Relaxed structures: WMoTe4

In WMoTe4, a fraction x of the W atoms was replaced by Hf. Every composition used one cell of 12 atoms with 2 of these sites, and the atoms and the lattice relaxed.

WMoTe4 (Cmm2), relaxed in LDA (VASP):
{"group": "Cmm2", "cell": {"a": 3.494, "b": 14.231, "c": 6.016}, "sites": [["Mo", "2b", 0, 0.5, 0.5016], ["Te", "4e", 0, 0.1266, 0.6665], ["Te", "4e", 0, 0.3734, 0.168], ["W", "2a", 0, 0, 0.0005]]}

WMoTe4 (started in Cmm2), relaxed in SCAN+rVV10 (VASP):
{"group": "P2", "cell": {"a": 3.513, "b": 6.059, "c": 7.526, "beta": 103.4}, "sites": [["Mo", "1c", 0.5, 0.4983, 0], ["Te", "2e", 0.1222, 0.3329, 0.2461], ["Te", "2e", 0.3783, 0.8323, 0.7549], ["W", "1a", 0, 0.0003, 0]]}

WMoTe4 (started in Cmm2), relaxed in vdW-DF (SIESTA):
{"group": "P2", "cell": {"a": 3.666, "b": 6.334, "c": 7.804, "beta": 103.56}, "sites": [["Mo", "1c", 0.5, 0.5018, 0], ["Te", "2e", 0.1207, 0.6672, 0.2418], ["Te", "2e", 0.3796, 0.1675, 0.7587], ["W", "1a", 0, 0.9999, 0]]}

HfWMo2Te8 (C2), relaxed in rVV10 (our DFT code):
{"group": "C2", "cell": {"a": 7.365, "b": 12.67, "c": 7.344, "beta": 104.72}, "sites": [["Hf", "2a", 0, 0.0021, 0], ["Mo", "4c", 0.2288, 0.2559, 0.9987], ["Te", "4c", 0.0584, 0.6652, 0.2333], ["Te", "4c", 0.0696, 0.1705, 0.2696], ["Te", "4c", 0.179, 0.4152, 0.7333], ["Te", "4c", 0.186, 0.9148, 0.7332], ["W", "2a", 0, 0.4836, 0]]}

HfWMo2Te8 (C2), relaxed in LDA (VASP):
{"group": "C2", "cell": {"a": 7.138, "b": 12.282, "c": 7.051, "beta": 104.84}, "sites": [["Hf", "2a", 0, 0.0026, 0], ["Mo", "4c", 0.2292, 0.2562, 0.9984], ["Te", "4c", 0.0591, 0.6649, 0.2369], ["Te", "4c", 0.0713, 0.171, 0.2759], ["Te", "4c", 0.178, 0.4152, 0.7264], ["Te", "4c", 0.1837, 0.9147, 0.7266], ["W", "2a", 0, 0.4824, 0]]}

HfWMo2Te8 (C2), relaxed in SCAN+rVV10 (VASP):
{"group": "C2", "cell": {"a": 7.147, "b": 12.321, "c": 7.439, "beta": 104.1}, "sites": [["Hf", "2a", 0, 0.0018, 0], ["Mo", "4c", 0.2256, 0.2577, 0.9987], ["Te", "4c", 0.0562, 0.6645, 0.2239], ["Te", "4c", 0.0678, 0.171, 0.263], ["Te", "4c", 0.1799, 0.4154, 0.7382], ["Te", "4c", 0.1874, 0.915, 0.7382], ["W", "2a", 0, 0.4799, 0]]}

HfWMo2Te8 (C2), relaxed in vdW-DF (SIESTA):
{"group": "C2", "cell": {"a": 7.492, "b": 12.913, "c": 7.672, "beta": 104.2}, "sites": [["Hf", "2a", 0, 0.0037, 0], ["Mo", "4c", 0.2388, 0.2486, 0.9995], ["Te", "4c", 0.0594, 0.6674, 0.2373], ["Te", "4c", 0.065, 0.1692, 0.2572], ["Te", "4c", 0.182, 0.4144, 0.7521], ["Te", "4c", 0.1933, 0.9143, 0.7519], ["W", "2a", 0, 0.4977, 0]]}

HfMoTe4 (P2), relaxed in r2SCAN+rVV10 (our DFT code):
{"group": "P2", "cell": {"a": 3.713, "b": 6.427, "c": 7.274, "beta": 104.79}, "sites": [["Hf", "1a", 0, 0.9814, 0], ["Mo", "1c", 0.5, 0.5081, 0], ["Te", "2e", 0.1235, 0.3448, 0.2477], ["Te", "2e", 0.366, 0.825, 0.7322]]}

HfMoTe4 (P2), relaxed in rVV10 (our DFT code):
{"group": "P2", "cell": {"a": 3.77, "b": 6.53, "c": 7.271, "beta": 105.01}, "sites": [["Hf", "1a", 0, 0.0136, 0], ["Mo", "1c", 0.5, 0.4955, 0], ["Te", "2e", 0.1271, 0.6558, 0.2537], ["Te", "2e", 0.3654, 0.1751, 0.7302]]}

HfMoTe4 (P2), relaxed in SCAN+rVV10 (VASP):
{"group": "P2", "cell": {"a": 3.675, "b": 6.35, "c": 7.327, "beta": 104.49}, "sites": [["Hf", "1a", 0, 0.0219, 0], ["Mo", "1c", 0.5, 0.4898, 0], ["Te", "2e", 0.1227, 0.655, 0.2452], ["Te", "2e", 0.3668, 0.1747, 0.7324]]}

HfMoTe4 (P2), relaxed in vdW-DF (SIESTA):
{"group": "P2", "cell": {"a": 3.802, "b": 6.62, "c": 7.697, "beta": 104.25}, "sites": [["Hf", "1a", 0, 0.0051, 0], ["Mo", "1c", 0.5, 0.5038, 0], ["Te", "2e", 0.122, 0.6557, 0.2446], ["Te", "2e", 0.3742, 0.1753, 0.7477]]}
